Relaxed structures: Pb4SnSTe4

Biaxial strain was applied to Pb4SnSTe4 in the (10-10) plane. Positive strain is tensile. Indices refer to the conventional cell of the ordered crystal (R-3m). The atoms and the rest of the lattice relaxed, so that the only stress is the imposed one.

Pb4SnSTe4 (R-3m), relaxed in HSE06 (our DFT code):
{"group": "R-3m", "cell": {"a": 4.504, "c": 55.216}, "sites": [["Pb", "6c", 0, 0, 0.0986], ["Pb", "6c", 0, 0, 0.3048], ["S", "3a", 0, 0, 0], ["Sn", "3b", 0, 0, 0.5], ["Te", "6c", 0, 0, 0.1996], ["Te", "6c", 0, 0, 0.397]]}

Pb4SnSTe4 (R-3m), relaxed in optB88-vdW (VASP):
{"group": "R-3m", "cell": {"a": 4.53, "c": 55.472}, "sites": [["Pb", "6c", 0, 0, 0.0983], ["Pb", "6c", 0, 0, 0.3052], ["S", "3a", 0, 0, 0], ["Sn", "3b", 0, 0, 0.5], ["Te", "6c", 0, 0, 0.1999], ["Te", "6c", 0, 0, 0.3967]]}

Pb4SnSTe4 (R-3m), relaxed in r2SCAN+rVV10 (our DFT code):
{"group": "R-3m", "cell": {"a": 4.49, "c": 54.914}, "sites": [["Pb", "6c", 0, 0, 0.0984], ["Pb", "6c", 0, 0, 0.3051], ["S", "3a", 0, 0, 0], ["Sn", "3b", 0, 0, 0.5], ["Te", "6c", 0, 0, 0.1996], ["Te", "6c", 0, 0, 0.3968]]}

Pb4SnSTe4 (R-3m), -1% biaxial strain in the (10-10) plane, relaxed in HSE06 (our DFT code):
{"group": "C2/m", "cell": {"a": 7.872, "b": 4.46, "c": 18.381, "beta": 97.76}, "sites": [["Pb", "4i", 0.0974, 0, 0.2956], ["Pb", "4i", 0.1927, 0.5, 0.0852], ["S", "2a", 0, 0, 0], ["Sn", "2d", 0, 0.5, 0.5], ["Te", "4i", 0.1038, 0.5, 0.8091], ["Te", "4i", 0.1998, 0, 0.5988]]}

Pb4SnSTe4 (R-3m), -1% biaxial strain in the (10-10) plane, relaxed in PBEsol (our DFT code):
{"group": "C2/m", "cell": {"a": 7.79, "b": 4.411, "c": 18.163, "beta": 97.71}, "sites": [["Pb", "4i", 0.0977, 0, 0.295], ["Pb", "4i", 0.1933, 0.5, 0.0841], ["S", "2a", 0, 0, 0], ["Sn", "2d", 0, 0.5, 0.5], ["Te", "4i", 0.1038, 0.5, 0.8098], ["Te", "4i", 0.1997, 0, 0.599]]}

Pb4SnSTe4 (R-3m), -1% biaxial strain in the (10-10) plane, relaxed in r2SCAN (our DFT code):
{"group": "C2/m", "cell": {"a": 7.895, "b": 4.473, "c": 18.407, "beta": 97.77}, "sites": [["Pb", "4i", 0.0975, 0, 0.2953], ["Pb", "4i", 0.1928, 0.5, 0.0848], ["S", "2a", 0, 0, 0], ["Sn", "2d", 0, 0.5, 0.5], ["Te", "4i", 0.1038, 0.5, 0.8095], ["Te", "4i", 0.1998, 0, 0.5989]]}

Pb4SnSTe4 (R-3m), -1% biaxial strain in the (10-10) plane, relaxed in r2SCAN+rVV10 (our DFT code):
{"group": "C2/m", "cell": {"a": 7.848, "b": 4.444, "c": 18.292, "beta": 97.73}, "sites": [["Pb", "4i", 0.0976, 0, 0.2952], ["Pb", "4i", 0.1931, 0.5, 0.0845], ["S", "2a", 0, 0, 0], ["Sn", "2d", 0, 0.5, 0.5], ["Te", "4i", 0.1038, 0.5, 0.8097], ["Te", "4i", 0.1997, 0, 0.5989]]}

Pb4SnSTe4 (R-3m), +1% biaxial strain in the (10-10) plane, relaxed in HSE06 (our DFT code):
{"group": "C2/m", "cell": {"a": 7.736, "b": 4.55, "c": 18.778, "beta": 98.32}, "sites": [["Pb", "4i", 0.0998, 0, 0.2958], ["Pb", "4i", 0.1978, 0.5, 0.0857], ["S", "2a", 0, 0, 0], ["Sn", "2d", 0, 0.5, 0.5], ["Te", "4i", 0.1022, 0.5, 0.8088], ["Te", "4i", 0.1994, 0, 0.5988]]}

Pb4SnSTe4 (R-3m), +1% biaxial strain in the (10-10) plane, relaxed in PBEsol (our DFT code):
{"group": "C2/m", "cell": {"a": 7.646, "b": 4.5, "c": 18.561, "beta": 98.4}, "sites": [["Pb", "4i", 0.0991, 0, 0.2952], ["Pb", "4i", 0.1964, 0.5, 0.0847], ["S", "2a", 0, 0, 0], ["Sn", "2d", 0, 0.5, 0.5], ["Te", "4i", 0.1026, 0.5, 0.8095], ["Te", "4i", 0.1995, 0, 0.5989]]}

Pb4SnSTe4 (R-3m), +1% biaxial strain in the (10-10) plane, relaxed in r2SCAN (our DFT code):
{"group": "C2/m", "cell": {"a": 7.757, "b": 4.563, "c": 18.806, "beta": 98.35}, "sites": [["Pb", "4i", 0.0995, 0, 0.2955], ["Pb", "4i", 0.1974, 0.5, 0.0853], ["S", "2a", 0, 0, 0], ["Sn", "2d", 0, 0.5, 0.5], ["Te", "4i", 0.1024, 0.5, 0.8092], ["Te", "4i", 0.1995, 0, 0.5988]]}

Pb4SnSTe4 (R-3m), +1% biaxial strain in the (10-10) plane, relaxed in r2SCAN+rVV10 (our DFT code):
{"group": "C2/m", "cell": {"a": 7.706, "b": 4.534, "c": 18.692, "beta": 98.38}, "sites": [["Pb", "4i", 0.0992, 0, 0.2954], ["Pb", "4i", 0.1968, 0.5, 0.085], ["S", "2a", 0, 0, 0], ["Sn", "2d", 0, 0.5, 0.5], ["Te", "4i", 0.1026, 0.5, 0.8094], ["Te", "4i", 0.1995, 0, 0.5989]]}

Pb4SnSTe4 (R-3m), +2% biaxial strain in the (10-10) plane, relaxed in HSE06 (our DFT code):
{"group": "C2/m", "cell": {"a": 7.671, "b": 4.595, "c": 18.976, "beta": 98.59}, "sites": [["Pb", "4i", 0.101, 0, 0.2958], ["Pb", "4i", 0.2005, 0.5, 0.086], ["S", "2a", 0, 0, 0], ["Sn", "2d", 0, 0.5, 0.5], ["Te", "4i", 0.1013, 0.5, 0.8087], ["Te", "4i", 0.1992, 0, 0.5988]]}

Pb4SnSTe4 (R-3m), +2% biaxial strain in the (10-10) plane, relaxed in PBEsol (our DFT code):
{"group": "C2/m", "cell": {"a": 7.575, "b": 4.545, "c": 18.76, "beta": 98.74}, "sites": [["Pb", "4i", 0.0998, 0, 0.2953], ["Pb", "4i", 0.198, 0.5, 0.0849], ["S", "2a", 0, 0, 0], ["Sn", "2d", 0, 0.5, 0.5], ["Te", "4i", 0.102, 0.5, 0.8093], ["Te", "4i", 0.1994, 0, 0.5988]]}

Pb4SnSTe4 (R-3m), +2% biaxial strain in the (10-10) plane, relaxed in r2SCAN (our DFT code):
{"group": "C2/m", "cell": {"a": 7.69, "b": 4.609, "c": 19.004, "beta": 98.63}, "sites": [["Pb", "4i", 0.1006, 0, 0.2956], ["Pb", "4i", 0.1998, 0.5, 0.0855], ["S", "2a", 0, 0, 0], ["Sn", "2d", 0, 0.5, 0.5], ["Te", "4i", 0.1016, 0.5, 0.809], ["Te", "4i", 0.1993, 0, 0.5988]]}

Pb4SnSTe4 (R-3m), +2% biaxial strain in the (10-10) plane, relaxed in optB88-vdW (VASP):
{"group": "C2/m", "cell": {"a": 7.702, "b": 4.62, "c": 19.078, "beta": 98.7}, "sites": [["Pb", "4i", 0.0997, 0, 0.2949], ["Pb", "4i", 0.1982, 0.5, 0.0849], ["S", "2a", 0, 0, 0], ["Sn", "2d", 0, 0.5, 0.5], ["Te", "4i", 0.1021, 0.5, 0.8097], ["Te", "4i", 0.1997, 0, 0.5996]]}

Pb4SnSTe4 (R-3m), +2% biaxial strain in the (10-10) plane, relaxed in r2SCAN+rVV10 (our DFT code):
{"group": "C2/m", "cell": {"a": 7.636, "b": 4.579, "c": 18.891, "beta": 98.7}, "sites": [["Pb", "4i", 0.1001, 0, 0.2954], ["Pb", "4i", 0.1988, 0.5, 0.0853], ["S", "2a", 0, 0, 0], ["Sn", "2d", 0, 0.5, 0.5], ["Te", "4i", 0.1019, 0.5, 0.8092], ["Te", "4i", 0.1994, 0, 0.5989]]}

Pb4SnSTe4 (R-3m), +2% biaxial strain in the (10-10) plane, other dimensions held, relaxed in HSE06 (our DFT code):
{"group": "C2/m", "cell": {"a": 7.803, "b": 4.595, "c": 18.944, "beta": 97.89}, "sites": [["Pb", "4i", 0.1007, 0, 0.2959], ["Pb", "4i", 0.1997, 0.5, 0.086], ["S", "2a", 0, 0, 0], ["Sn", "2d", 0, 0.5, 0.5], ["Te", "4i", 0.1015, 0.5, 0.8086], ["Te", "4i", 0.1991, 0, 0.5988]]}

Pb4SnSTe4 (R-3m), +2% biaxial strain in the (10-10) plane, other dimensions held, relaxed in PBEsol (our DFT code):
{"group": "C2/m", "cell": {"a": 7.717, "b": 4.545, "c": 18.722, "beta": 97.9}, "sites": [["Pb", "4i", 0.0995, 0, 0.2953], ["Pb", "4i", 0.1974, 0.5, 0.0849], ["S", "2a", 0, 0, 0], ["Sn", "2d", 0, 0.5, 0.5], ["Te", "4i", 0.1021, 0.5, 0.8093], ["Te", "4i", 0.1992, 0, 0.5989]]}

Pb4SnSTe4 (R-3m), +2% biaxial strain in the (10-10) plane, other dimensions held, relaxed in r2SCAN (our DFT code):
{"group": "C2/m", "cell": {"a": 7.826, "b": 4.609, "c": 18.971, "beta": 97.9}, "sites": [["Pb", "4i", 0.1002, 0, 0.2956], ["Pb", "4i", 0.1989, 0.5, 0.0856], ["S", "2a", 0, 0, 0], ["Sn", "2d", 0, 0.5, 0.5], ["Te", "4i", 0.1018, 0.5, 0.809], ["Te", "4i", 0.1992, 0, 0.5989]]}

Pb4SnSTe4 (R-3m), +2% biaxial strain in the (10-10) plane, other dimensions held, relaxed in r2SCAN+rVV10 (our DFT code):
{"group": "C2/m", "cell": {"a": 7.775, "b": 4.579, "c": 18.855, "beta": 97.9}, "sites": [["Pb", "4i", 0.0998, 0, 0.2954], ["Pb", "4i", 0.1981, 0.5, 0.0853], ["S", "2a", 0, 0, 0], ["Sn", "2d", 0, 0.5, 0.5], ["Te", "4i", 0.102, 0.5, 0.8092], ["Te", "4i", 0.1993, 0, 0.5989]]}
